Relaxed structures: Cu2ZnSnSe4

The Zn and Sn atoms of Cu2ZnSnSe4 were arranged in different patterns on the sites that they share. All patterns used one cell of 16 atoms with 4 of these sites, and the atoms and the lattice relaxed.

Cu2ZnSnSe4 (Amm2), relaxed in r2SCAN (VASP):
{"group": "Amm2", "cell": {"a": 4.047, "b": 8.057, "c": 11.368}, "sites": [["Cu", "4e", 0.5, 0.2406, 0.75], ["Se", "2b", 0.5, 0, 0.3594], ["Se", "2b", 0.5, 0, 0.8723], ["Se", "4d", 0, 0.2343, 0.1352], ["Sn", "2a", 0, 0, 0.5105], ["Zn", "2a", 0, 0, 0.9874]]}

Cu2ZnSnSe4 (Amm2), relaxed in PBE (VASP):
{"group": "Amm2", "cell": {"a": 4.1, "b": 8.167, "c": 11.48}, "sites": [["Cu", "4e", 0.5, 0.2401, 0.7499], ["Se", "2b", 0.5, 0, 0.3574], ["Se", "2b", 0.5, 0, 0.8719], ["Se", "4d", 0, 0.2338, 0.1363], ["Sn", "2a", 0, 0, 0.5098], ["Zn", "2a", 0, 0, 0.9882]]}

Cu2ZnSnSe4 (Pmm2), relaxed in r2SCAN (VASP):
{"group": "Pmm2", "cell": {"a": 4.058, "b": 8.063, "c": 5.674}, "sites": [["Cu", "2h", 0.5, 0.2402, 0.4995], ["Se", "1c", 0.5, 0, 0.7457], ["Se", "1d", 0.5, 0.5, 0.7171], ["Se", "2g", 0, 0.2373, 0.2712], ["Sn", "1b", 0, 0.5, 0.0157], ["Zn", "1a", 0, 0, 0.9801]]}

Cu2ZnSnSe4 (Pmm2), relaxed in PBE (VASP):
{"group": "Pmm2", "cell": {"a": 4.111, "b": 8.178, "c": 5.728}, "sites": [["Cu", "2h", 0.5, 0.2403, 0.5002], ["Se", "1c", 0.5, 0, 0.7437], ["Se", "1d", 0.5, 0.5, 0.7149], ["Se", "2g", 0, 0.2365, 0.2729], ["Sn", "1b", 0, 0.5, 0.016], ["Zn", "1a", 0, 0, 0.9793]]}
